Relaxed structures: SrPtH4

Shear strain was applied to SrPtH4 between [001] and [100]. The strain is the decrease of the right angle between them, in hundredths of a radian. Indices refer to the conventional cell of the ordered crystal (Immm). Only the atoms relaxed in the strained cells.

SrPtH4 (Immm), relaxed in HSE06 (our DFT code):
{"group": "Immm", "cell": {"a": 4.24, "b": 4.961, "c": 7.09}, "sites": [["H", "8l", 0, 0.2378, 0.3398], ["Pt", "2c", 0, 0, 0.5], ["Sr", "2a", 0, 0, 0]]}

SrPtH4 (Immm), relaxed in PBEsol (Quantum ESPRESSO):
{"group": "Immm", "cell": {"a": 4.174, "b": 4.861, "c": 6.978}, "sites": [["H", "8l", 0, 0.2443, 0.337], ["Pt", "2c", 0, 0, 0.5], ["Sr", "2a", 0, 0, 0]]}

SrPtH4 (Immm), relaxed in LDA (GPAW):
{"group": "Immm", "cell": {"a": 4.131, "b": 4.799, "c": 6.904}, "sites": [["H", "8l", 0, 0.2461, 0.336], ["Pt", "2c", 0, 0, 0.5], ["Sr", "2a", 0, 0, 0]]}

SrPtH4 (Immm), relaxed in revTPSS (VASP):
{"group": "Immm", "cell": {"a": 4.198, "b": 4.918, "c": 7.01}, "sites": [["H", "8l", 0, 0.2448, 0.3368], ["Pt", "2c", 0, 0, 0.5], ["Sr", "2a", 0, 0, 0]]}

SrPtH4 (Immm), relaxed in r2SCAN-L (VASP):
{"group": "Immm", "cell": {"a": 4.239, "b": 4.932, "c": 7.038}, "sites": [["H", "8l", 0, 0.2406, 0.3386], ["Pt", "2c", 0, 0, 0.5], ["Sr", "2a", 0, 0, 0]]}

SrPtH4 (Immm), relaxed in HISS (our DFT code):
{"group": "Immm", "cell": {"a": 4.222, "b": 4.961, "c": 7.068}, "sites": [["H", "8l", 0, 0.237, 0.3399], ["Pt", "2c", 0, 0, 0.5], ["Sr", "2a", 0, 0, 0]]}

SrPtH4 (Immm), +1.12% shear strain between [001] and [100], relaxed in HSE06 (our DFT code):
{"group": "C2/m", "cell": {"a": 8.22, "b": 4.961, "c": 4.24, "beta": 120.41}, "sites": [["H", "8j", 0.1602, 0.2622, 0.6615], ["Pt", "2d", 0, 0.5, 0.5], ["Sr", "2a", 0, 0, 0]]}

SrPtH4 (Immm), +1.12% shear strain between [001] and [100], relaxed in PBEsol (Quantum ESPRESSO):
{"group": "C2/m", "cell": {"a": 8.091, "b": 4.861, "c": 4.173, "beta": 120.41}, "sites": [["H", "8j", 0.163, 0.2557, 0.6635], ["Pt", "2d", 0, 0.5, 0.5], ["Sr", "2a", 0, 0, 0]]}

SrPtH4 (Immm), +1.12% shear strain between [001] and [100], relaxed in r2SCAN (our DFT code):
{"group": "C2/m", "cell": {"a": 8.207, "b": 4.933, "c": 4.238, "beta": 120.45}, "sites": [["H", "8j", 0.1605, 0.2611, 0.6617], ["Pt", "2d", 0, 0.5, 0.5], ["Sr", "2a", 0, 0, 0]]}

SrPtH4 (Immm), +1.12% shear strain between [001] and [100], relaxed in LDA (GPAW):
{"group": "C2/m", "cell": {"a": 8.006, "b": 4.8, "c": 4.131, "beta": 120.42}, "sites": [["H", "8j", 0.164, 0.254, 0.6643], ["Pt", "2d", 0, 0.5, 0.5], ["Sr", "2a", 0, 0, 0]]}

SrPtH4 (Immm), +1.12% shear strain between [001] and [100], relaxed in revTPSS (VASP):
{"group": "C2/m", "cell": {"a": 8.131, "b": 4.918, "c": 4.198, "beta": 120.44}, "sites": [["H", "8j", 0.1632, 0.2552, 0.664], ["Pt", "2d", 0, 0.5, 0.5], ["Sr", "2a", 0, 0, 0]]}

SrPtH4 (Immm), +1.12% shear strain between [001] and [100], relaxed in r2SCAN-L (VASP):
{"group": "C2/m", "cell": {"a": 8.176, "b": 4.931, "c": 4.239, "beta": 120.59}, "sites": [["H", "8j", 0.1614, 0.2595, 0.6626], ["Pt", "2d", 0, 0.5, 0.5], ["Sr", "2a", 0, 0, 0]]}

SrPtH4 (Immm), +1.12% shear strain between [001] and [100], relaxed in HISS (our DFT code):
{"group": "C2/m", "cell": {"a": 8.193, "b": 4.961, "c": 4.223, "beta": 120.38}, "sites": [["H", "8j", 0.1601, 0.263, 0.6616], ["Pt", "2d", 0, 0.5, 0.5], ["Sr", "2a", 0, 0, 0]]}

SrPtH4 (Immm), +2.25% shear strain between [001] and [100], relaxed in HSE06 (our DFT code):
{"group": "C2/m", "cell": {"a": 8.179, "b": 4.961, "c": 4.24, "beta": 119.93}, "sites": [["H", "8j", 0.1601, 0.2623, 0.6628], ["Pt", "2d", 0, 0.5, 0.5], ["Sr", "2a", 0, 0, 0]]}

SrPtH4 (Immm), +2.25% shear strain between [001] and [100], relaxed in PBEsol (Quantum ESPRESSO):
{"group": "C2/m", "cell": {"a": 8.05, "b": 4.861, "c": 4.174, "beta": 119.93}, "sites": [["H", "8j", 0.163, 0.2558, 0.664], ["Pt", "2d", 0, 0.5, 0.5], ["Sr", "2a", 0, 0, 0]]}

SrPtH4 (Immm), +2.25% shear strain between [001] and [100], relaxed in r2SCAN (our DFT code):
{"group": "C2/m", "cell": {"a": 8.166, "b": 4.933, "c": 4.238, "beta": 119.97}, "sites": [["H", "8j", 0.1605, 0.2612, 0.6628], ["Pt", "2d", 0, 0.5, 0.5], ["Sr", "2a", 0, 0, 0]]}

SrPtH4 (Immm), +2.25% shear strain between [001] and [100], relaxed in LDA (GPAW):
{"group": "C2/m", "cell": {"a": 7.966, "b": 4.8, "c": 4.132, "beta": 119.94}, "sites": [["H", "8j", 0.164, 0.254, 0.6646], ["Pt", "2d", 0, 0.5, 0.5], ["Sr", "2a", 0, 0, 0]]}

SrPtH4 (Immm), +2.25% shear strain between [001] and [100], relaxed in revTPSS (VASP):
{"group": "C2/m", "cell": {"a": 8.091, "b": 4.918, "c": 4.198, "beta": 119.96}, "sites": [["H", "8j", 0.1632, 0.2552, 0.6648], ["Pt", "2d", 0, 0.5, 0.5], ["Sr", "2a", 0, 0, 0]]}

SrPtH4 (Immm), +2.25% shear strain between [001] and [100], relaxed in r2SCAN-L (VASP):
{"group": "C2/m", "cell": {"a": 8.135, "b": 4.931, "c": 4.24, "beta": 120.11}, "sites": [["H", "8j", 0.1614, 0.2595, 0.6639], ["Pt", "2d", 0, 0.5, 0.5], ["Sr", "2a", 0, 0, 0]]}

SrPtH4 (Immm), +2.25% shear strain between [001] and [100], relaxed in HISS (our DFT code):
{"group": "C2/m", "cell": {"a": 8.152, "b": 4.961, "c": 4.223, "beta": 119.9}, "sites": [["H", "8j", 0.16, 0.263, 0.6631], ["Pt", "2d", 0, 0.5, 0.5], ["Sr", "2a", 0, 0, 0]]}

SrPtH4 (Immm), +3.38% shear strain between [001] and [100], relaxed in HSE06 (our DFT code):
{"group": "C2/m", "cell": {"a": 8.138, "b": 4.961, "c": 4.241, "beta": 119.45}, "sites": [["H", "8j", 0.1601, 0.2624, 0.6641], ["Pt", "2d", 0, 0.5, 0.5], ["Sr", "2a", 0, 0, 0]]}

SrPtH4 (Immm), +3.38% shear strain between [001] and [100], relaxed in PBEsol (Quantum ESPRESSO):
{"group": "C2/m", "cell": {"a": 8.01, "b": 4.861, "c": 4.174, "beta": 119.45}, "sites": [["H", "8j", 0.163, 0.2559, 0.6645], ["Pt", "2d", 0, 0.5, 0.5], ["Sr", "2a", 0, 0, 0]]}

SrPtH4 (Immm), +3.38% shear strain between [001] and [100], relaxed in r2SCAN (our DFT code):
{"group": "C2/m", "cell": {"a": 8.125, "b": 4.933, "c": 4.238, "beta": 119.49}, "sites": [["H", "8j", 0.1605, 0.2612, 0.6638], ["Pt", "2d", 0, 0.5, 0.5], ["Sr", "2a", 0, 0, 0]]}

SrPtH4 (Immm), +3.38% shear strain between [001] and [100], relaxed in LDA (GPAW):
{"group": "C2/m", "cell": {"a": 7.926, "b": 4.8, "c": 4.132, "beta": 119.46}, "sites": [["H", "8j", 0.164, 0.2541, 0.6649], ["Pt", "2d", 0, 0.5, 0.5], ["Sr", "2a", 0, 0, 0]]}

SrPtH4 (Immm), +3.38% shear strain between [001] and [100], relaxed in revTPSS (VASP):
{"group": "C2/m", "cell": {"a": 8.05, "b": 4.918, "c": 4.199, "beta": 119.48}, "sites": [["H", "8j", 0.1632, 0.2553, 0.6657], ["Pt", "2d", 0, 0.5, 0.5], ["Sr", "2a", 0, 0, 0]]}

SrPtH4 (Immm), +3.38% shear strain between [001] and [100], relaxed in r2SCAN-L (VASP):
{"group": "C2/m", "cell": {"a": 8.094, "b": 4.931, "c": 4.24, "beta": 119.63}, "sites": [["H", "8j", 0.1614, 0.2596, 0.6651], ["Pt", "2d", 0, 0.5, 0.5], ["Sr", "2a", 0, 0, 0]]}

SrPtH4 (Immm), +3.38% shear strain between [001] and [100], relaxed in HISS (our DFT code):
{"group": "C2/m", "cell": {"a": 8.112, "b": 4.961, "c": 4.223, "beta": 119.42}, "sites": [["H", "8j", 0.16, 0.2631, 0.6646], ["Pt", "2d", 0, 0.5, 0.5], ["Sr", "2a", 0, 0, 0]]}
